Relaxed structures: HfZrS3Te

Biaxial strain was applied to HfZrS3Te in the (0001) plane. Positive strain is tensile. Indices refer to the conventional cell of the ordered crystal (P3m1). The atoms and the rest of the lattice relaxed, so that the only stress is the imposed one.

HfZrS3Te (P3m1), relaxed in r2SCAN+D3(BJ) (our DFT code):
{"group": "P3m1", "cell": {"a": 3.726, "c": 12.227}, "sites": [["Hf", "1b", "1/3", "2/3", 0.524], ["S", "1a", 0, 0, 0.876], ["S", "1c", "2/3", "1/3", 0.1083], ["S", "1c", "2/3", "1/3", 0.6316], ["Te", "1a", 0, 0, 0.3682], ["Zr", "1b", "1/3", "2/3", 0.992]]}

HfZrS3Te (P3m1), relaxed in optB86b-vdW (VASP):
{"group": "P3m1", "cell": {"a": 3.692, "c": 12.191}, "sites": [["Hf", "1b", "1/3", "2/3", 0.524], ["S", "1a", 0, 0, 0.8738], ["S", "1c", "2/3", "1/3", 0.1118], ["S", "1c", "2/3", "1/3", 0.634], ["Te", "1a", 0, 0, 0.3641], ["Zr", "1b", "1/3", "2/3", 0.9924]]}

HfZrS3Te (P3m1), relaxed in HSE06+D3(BJ) (our DFT code):
{"group": "P3m1", "cell": {"a": 3.673, "c": 11.773}, "sites": [["Hf", "1b", "1/3", "2/3", 0.5228], ["S", "1a", 0, 0, 0.8722], ["S", "1c", "2/3", "1/3", 0.1146], ["S", "1c", "2/3", "1/3", 0.6365], ["Te", "1a", 0, 0, 0.3608], ["Zr", "1b", "1/3", "2/3", 0.993]]}

HfZrS3Te (P3m1), relaxed in optB88-vdW (CP2K):
{"group": "P3m1", "cell": {"a": 3.737, "c": 12.214}, "sites": [["Hf", "1b", "1/3", "2/3", 0.5253], ["S", "1a", 0, 0, 0.8731], ["S", "1c", "2/3", "1/3", 0.1098], ["S", "1c", "2/3", "1/3", 0.6338], ["Te", "1a", 0, 0, 0.367], ["Zr", "1b", "1/3", "2/3", 0.9909]]}

HfZrS3Te (P3m1), -0.75% biaxial strain in the (0001) plane, relaxed in r2SCAN+D3(BJ) (our DFT code):
{"group": "P3m1", "cell": {"a": 3.698, "c": 12.268}, "sites": [["Hf", "1b", "1/3", "2/3", 0.5239], ["S", "1a", 0, 0, 0.8753], ["S", "1c", "2/3", "1/3", 0.1091], ["S", "1c", "2/3", "1/3", 0.6322], ["Te", "1a", 0, 0, 0.3676], ["Zr", "1b", "1/3", "2/3", 0.992]]}

HfZrS3Te (P3m1), -0.75% biaxial strain in the (0001) plane, relaxed in rVV10 (our DFT code):
{"group": "P3m1", "cell": {"a": 3.728, "c": 12.268}, "sites": [["Hf", "1b", "1/3", "2/3", 0.525], ["S", "1a", 0, 0, 0.8734], ["S", "1c", "2/3", "1/3", 0.1107], ["S", "1c", "2/3", "1/3", 0.6347], ["Te", "1a", 0, 0, 0.3645], ["Zr", "1b", "1/3", "2/3", 0.9917]]}

HfZrS3Te (P3m1), -0.75% biaxial strain in the (0001) plane, relaxed in optB86b-vdW (VASP):
{"group": "P3m1", "cell": {"a": 3.665, "c": 12.235}, "sites": [["Hf", "1b", "1/3", "2/3", 0.5239], ["S", "1a", 0, 0, 0.8731], ["S", "1c", "2/3", "1/3", 0.1124], ["S", "1c", "2/3", "1/3", 0.6348], ["Te", "1a", 0, 0, 0.3635], ["Zr", "1b", "1/3", "2/3", 0.9923]]}

HfZrS3Te (P3m1), -0.75% biaxial strain in the (0001) plane, relaxed in HSE06+D3(BJ) (our DFT code):
{"group": "P3m1", "cell": {"a": 3.646, "c": 11.806}, "sites": [["Hf", "1b", "1/3", "2/3", 0.5226], ["S", "1a", 0, 0, 0.8715], ["S", "1c", "2/3", "1/3", 0.1153], ["S", "1c", "2/3", "1/3", 0.6372], ["Te", "1a", 0, 0, 0.3604], ["Zr", "1b", "1/3", "2/3", 0.993]]}

HfZrS3Te (P3m1), -0.75% biaxial strain in the (0001) plane, relaxed in optB88-vdW (CP2K):
{"group": "P3m1", "cell": {"a": 3.709, "c": 12.266}, "sites": [["Hf", "1b", "1/3", "2/3", 0.5252], ["S", "1a", 0, 0, 0.8725], ["S", "1c", "2/3", "1/3", 0.1104], ["S", "1c", "2/3", "1/3", 0.6344], ["Te", "1a", 0, 0, 0.3665], ["Zr", "1b", "1/3", "2/3", 0.9909]]}

HfZrS3Te (P3m1), +0.75% biaxial strain in the (0001) plane, relaxed in r2SCAN+D3(BJ) (our DFT code):
{"group": "P3m1", "cell": {"a": 3.754, "c": 12.184}, "sites": [["Hf", "1b", "1/3", "2/3", 0.524], ["S", "1a", 0, 0, 0.8768], ["S", "1c", "2/3", "1/3", 0.1076], ["S", "1c", "2/3", "1/3", 0.6309], ["Te", "1a", 0, 0, 0.3687], ["Zr", "1b", "1/3", "2/3", 0.992]]}

HfZrS3Te (P3m1), +0.75% biaxial strain in the (0001) plane, relaxed in rVV10 (our DFT code):
{"group": "P3m1", "cell": {"a": 3.784, "c": 12.163}, "sites": [["Hf", "1b", "1/3", "2/3", 0.5251], ["S", "1a", 0, 0, 0.8746], ["S", "1c", "2/3", "1/3", 0.1095], ["S", "1c", "2/3", "1/3", 0.6334], ["Te", "1a", 0, 0, 0.3657], ["Zr", "1b", "1/3", "2/3", 0.9917]]}

HfZrS3Te (P3m1), +0.75% biaxial strain in the (0001) plane, relaxed in optB86b-vdW (VASP):
{"group": "P3m1", "cell": {"a": 3.72, "c": 12.143}, "sites": [["Hf", "1b", "1/3", "2/3", 0.5241], ["S", "1a", 0, 0, 0.8744], ["S", "1c", "2/3", "1/3", 0.1111], ["S", "1c", "2/3", "1/3", 0.6332], ["Te", "1a", 0, 0, 0.3648], ["Zr", "1b", "1/3", "2/3", 0.9924]]}

HfZrS3Te (P3m1), +0.75% biaxial strain in the (0001) plane, relaxed in HSE06+D3(BJ) (our DFT code):
{"group": "P3m1", "cell": {"a": 3.701, "c": 11.732}, "sites": [["Hf", "1b", "1/3", "2/3", 0.5231], ["S", "1a", 0, 0, 0.8729], ["S", "1c", "2/3", "1/3", 0.1138], ["S", "1c", "2/3", "1/3", 0.6359], ["Te", "1a", 0, 0, 0.3614], ["Zr", "1b", "1/3", "2/3", 0.993]]}

HfZrS3Te (P3m1), +0.75% biaxial strain in the (0001) plane, relaxed in optB88-vdW (CP2K):
{"group": "P3m1", "cell": {"a": 3.765, "c": 12.164}, "sites": [["Hf", "1b", "1/3", "2/3", 0.5254], ["S", "1a", 0, 0, 0.8737], ["S", "1c", "2/3", "1/3", 0.1092], ["S", "1c", "2/3", "1/3", 0.6332], ["Te", "1a", 0, 0, 0.3675], ["Zr", "1b", "1/3", "2/3", 0.9909]]}

HfZrS3Te (P3m1), +1.5% biaxial strain in the (0001) plane, relaxed in r2SCAN+D3(BJ) (our DFT code):
{"group": "P3m1", "cell": {"a": 3.782, "c": 12.139}, "sites": [["Hf", "1b", "1/3", "2/3", 0.5242], ["S", "1a", 0, 0, 0.8775], ["S", "1c", "2/3", "1/3", 0.1069], ["S", "1c", "2/3", "1/3", 0.6302], ["Te", "1a", 0, 0, 0.3691], ["Zr", "1b", "1/3", "2/3", 0.9921]]}

HfZrS3Te (P3m1), +1.5% biaxial strain in the (0001) plane, relaxed in rVV10 (our DFT code):
{"group": "P3m1", "cell": {"a": 3.812, "c": 12.111}, "sites": [["Hf", "1b", "1/3", "2/3", 0.5252], ["S", "1a", 0, 0, 0.8753], ["S", "1c", "2/3", "1/3", 0.1088], ["S", "1c", "2/3", "1/3", 0.6327], ["Te", "1a", 0, 0, 0.3661], ["Zr", "1b", "1/3", "2/3", 0.9918]]}

HfZrS3Te (P3m1), +1.5% biaxial strain in the (0001) plane, relaxed in optB86b-vdW (VASP):
{"group": "P3m1", "cell": {"a": 3.748, "c": 12.097}, "sites": [["Hf", "1b", "1/3", "2/3", 0.5242], ["S", "1a", 0, 0, 0.8751], ["S", "1c", "2/3", "1/3", 0.1104], ["S", "1c", "2/3", "1/3", 0.6324], ["Te", "1a", 0, 0, 0.3655], ["Zr", "1b", "1/3", "2/3", 0.9925]]}

HfZrS3Te (P3m1), +1.5% biaxial strain in the (0001) plane, relaxed in HSE06+D3(BJ) (our DFT code):
{"group": "P3m1", "cell": {"a": 3.729, "c": 11.689}, "sites": [["Hf", "1b", "1/3", "2/3", 0.5231], ["S", "1a", 0, 0, 0.8736], ["S", "1c", "2/3", "1/3", 0.113], ["S", "1c", "2/3", "1/3", 0.6353], ["Te", "1a", 0, 0, 0.362], ["Zr", "1b", "1/3", "2/3", 0.993]]}

HfZrS3Te (P3m1), +1.5% biaxial strain in the (0001) plane, relaxed in optB88-vdW (CP2K):
{"group": "P3m1", "cell": {"a": 3.793, "c": 12.111}, "sites": [["Hf", "1b", "1/3", "2/3", 0.5256], ["S", "1a", 0, 0, 0.8743], ["S", "1c", "2/3", "1/3", 0.1085], ["S", "1c", "2/3", "1/3", 0.6328], ["Te", "1a", 0, 0, 0.368], ["Zr", "1b", "1/3", "2/3", 0.9908]]}

HfZrS3Te (P3m1), +1.5% biaxial strain in the (0001) plane, other dimensions held, relaxed in r2SCAN+D3(BJ) (our DFT code):
{"group": "P3m1", "cell": {"a": 3.782, "c": 12.221}, "sites": [["Hf", "1b", "1/3", "2/3", 0.5241], ["S", "1a", 0, 0, 0.8781], ["S", "1c", "2/3", "1/3", 0.1062], ["S", "1c", "2/3", "1/3", 0.6295], ["Te", "1a", 0, 0, 0.37], ["Zr", "1b", "1/3", "2/3", 0.992]]}

HfZrS3Te (P3m1), +1.5% biaxial strain in the (0001) plane, other dimensions held, relaxed in rVV10 (our DFT code):
{"group": "P3m1", "cell": {"a": 3.812, "c": 12.215}, "sites": [["Hf", "1b", "1/3", "2/3", 0.5251], ["S", "1a", 0, 0, 0.8762], ["S", "1c", "2/3", "1/3", 0.108], ["S", "1c", "2/3", "1/3", 0.6318], ["Te", "1a", 0, 0, 0.3671], ["Zr", "1b", "1/3", "2/3", 0.9918]]}

HfZrS3Te (P3m1), +1.5% biaxial strain in the (0001) plane, other dimensions held, relaxed in optB86b-vdW (VASP):
{"group": "P3m1", "cell": {"a": 3.748, "c": 12.19}, "sites": [["Hf", "1b", "1/3", "2/3", 0.524], ["S", "1a", 0, 0, 0.876], ["S", "1c", "2/3", "1/3", 0.1096], ["S", "1c", "2/3", "1/3", 0.6315], ["Te", "1a", 0, 0, 0.3664], ["Zr", "1b", "1/3", "2/3", 0.9925]]}

HfZrS3Te (P3m1), +1.5% biaxial strain in the (0001) plane, other dimensions held, relaxed in HSE06+D3(BJ) (our DFT code):
{"group": "P3m1", "cell": {"a": 3.729, "c": 11.771}, "sites": [["Hf", "1b", "1/3", "2/3", 0.5229], ["S", "1a", 0, 0, 0.8744], ["S", "1c", "2/3", "1/3", 0.1124], ["S", "1c", "2/3", "1/3", 0.6345], ["Te", "1a", 0, 0, 0.3627], ["Zr", "1b", "1/3", "2/3", 0.9931]]}

HfZrS3Te (P3m1), +1.5% biaxial strain in the (0001) plane, other dimensions held, relaxed in optB88-vdW (CP2K):
{"group": "P3m1", "cell": {"a": 3.793, "c": 12.215}, "sites": [["Hf", "1b", "1/3", "2/3", 0.5257], ["S", "1a", 0, 0, 0.875], ["S", "1c", "2/3", "1/3", 0.1074], ["S", "1c", "2/3", "1/3", 0.632], ["Te", "1a", 0, 0, 0.3692], ["Zr", "1b", "1/3", "2/3", 0.9907]]}
